Relaxed structures: TaW3Ag

A uniaxial stress strained TaW3Ag along [001]. Positive strain is tensile. Indices refer to the conventional cell of the ordered crystal (Cm). The atoms and the rest of the lattice relaxed, so that the only stress is the imposed one.

TaW3Ag (Cm), relaxed in r2SCAN (VASP):
{"group": "Cm", "cell": {"a": 13.361, "b": 4.585, "c": 2.717, "beta": 97.27}, "sites": [["Ag", "2a", 0.2006, 0, 0.8013], ["Ta", "2a", 0.499, 0.5, 0.0027], ["W", "2a", 0.0963, 0.5, 0.3927], ["W", "2a", 0.3034, 0.5, 0.2174], ["W", "2a", 0.4006, 0, 0.5859]]}

TaW3Ag (Cm), -2% uniaxial strain along [001], relaxed in r2SCAN (VASP):
{"group": "Cm", "cell": {"a": 13.452, "b": 4.604, "c": 2.663, "beta": 97.13}, "sites": [["Ag", "2a", 0.2006, 0, 0.8022], ["Ta", "2a", 0.4994, 0.5, 0.0008], ["W", "2a", 0.0964, 0.5, 0.3944], ["W", "2a", 0.3034, 0.5, 0.2156], ["W", "2a", 0.4002, 0, 0.5871]]}

TaW3Ag (Cm), -2% uniaxial strain along [001], relaxed in PBEsol (VASP):
{"group": "Cm", "cell": {"a": 13.367, "b": 4.573, "c": 2.647, "beta": 97.19}, "sites": [["Ag", "2a", 0.2006, 0, 0.8015], ["Ta", "2a", 0.4994, 0.5, 0.0005], ["W", "2a", 0.0968, 0.5, 0.394], ["W", "2a", 0.303, 0.5, 0.2146], ["W", "2a", 0.4001, 0, 0.5894]]}

TaW3Ag (Cm), -1% uniaxial strain along [001], relaxed in r2SCAN (VASP):
{"group": "Cm", "cell": {"a": 13.406, "b": 4.594, "c": 2.69, "beta": 97.2}, "sites": [["Ag", "2a", 0.2006, 0, 0.8017], ["Ta", "2a", 0.4992, 0.5, 0.0017], ["W", "2a", 0.0963, 0.5, 0.3935], ["W", "2a", 0.3034, 0.5, 0.2166], ["W", "2a", 0.4004, 0, 0.5866]]}

TaW3Ag (Cm), -1% uniaxial strain along [001], relaxed in PBEsol (VASP):
{"group": "Cm", "cell": {"a": 13.321, "b": 4.563, "c": 2.674, "beta": 97.26}, "sites": [["Ag", "2a", 0.2006, 0, 0.8009], ["Ta", "2a", 0.4992, 0.5, 0.0015], ["W", "2a", 0.0968, 0.5, 0.3931], ["W", "2a", 0.3031, 0.5, 0.2156], ["W", "2a", 0.4004, 0, 0.589]]}

TaW3Ag (Cm), +1% uniaxial strain along [001], relaxed in r2SCAN (VASP):
{"group": "Cm", "cell": {"a": 13.318, "b": 4.575, "c": 2.744, "beta": 97.34}, "sites": [["Ag", "2a", 0.2006, 0, 0.8011], ["Ta", "2a", 0.4989, 0.5, 0.0035], ["W", "2a", 0.0962, 0.5, 0.392], ["W", "2a", 0.3035, 0.5, 0.2181], ["W", "2a", 0.4009, 0, 0.5852]]}

TaW3Ag (Cm), +1% uniaxial strain along [001], relaxed in PBEsol (VASP):
{"group": "Cm", "cell": {"a": 13.235, "b": 4.544, "c": 2.728, "beta": 97.43}, "sites": [["Ag", "2a", 0.2006, 0, 0.7999], ["Ta", "2a", 0.4989, 0.5, 0.0031], ["W", "2a", 0.0966, 0.5, 0.3916], ["W", "2a", 0.3031, 0.5, 0.2173], ["W", "2a", 0.4008, 0, 0.5881]]}

TaW3Ag (Cm), +2% uniaxial strain along [001], relaxed in r2SCAN (VASP):
{"group": "Cm", "cell": {"a": 13.276, "b": 4.565, "c": 2.771, "beta": 97.42}, "sites": [["Ag", "2a", 0.2006, 0, 0.801], ["Ta", "2a", 0.4987, 0.5, 0.0042], ["W", "2a", 0.0961, 0.5, 0.3915], ["W", "2a", 0.3035, 0.5, 0.2188], ["W", "2a", 0.4011, 0, 0.5845]]}

TaW3Ag (Cm), +2% uniaxial strain along [001], relaxed in PBEsol (VASP):
{"group": "Cm", "cell": {"a": 13.194, "b": 4.533, "c": 2.755, "beta": 97.51}, "sites": [["Ag", "2a", 0.2006, 0, 0.7997], ["Ta", "2a", 0.4988, 0.5, 0.0037], ["W", "2a", 0.0965, 0.5, 0.391], ["W", "2a", 0.3031, 0.5, 0.218], ["W", "2a", 0.401, 0, 0.5875]]}

TaW3Ag (Cm), +2% uniaxial strain along [001], other dimensions held, relaxed in r2SCAN (VASP):
{"group": "Cm", "cell": {"a": 13.365, "b": 4.585, "c": 2.771, "beta": 97.42}, "sites": [["Ag", "2a", 0.2007, 0, 0.8005], ["Ta", "2a", 0.4987, 0.5, 0.0041], ["W", "2a", 0.0957, 0.5, 0.392], ["W", "2a", 0.3038, 0.5, 0.2191], ["W", "2a", 0.4011, 0, 0.5844]]}

TaW3Ag (Cm), +2% uniaxial strain along [001], other dimensions held, relaxed in PBEsol (VASP):
{"group": "Cm", "cell": {"a": 13.281, "b": 4.554, "c": 2.755, "beta": 97.49}, "sites": [["Ag", "2a", 0.2006, 0, 0.7995], ["Ta", "2a", 0.4988, 0.5, 0.0035], ["W", "2a", 0.0962, 0.5, 0.3914], ["W", "2a", 0.3034, 0.5, 0.2184], ["W", "2a", 0.401, 0, 0.5872]]}
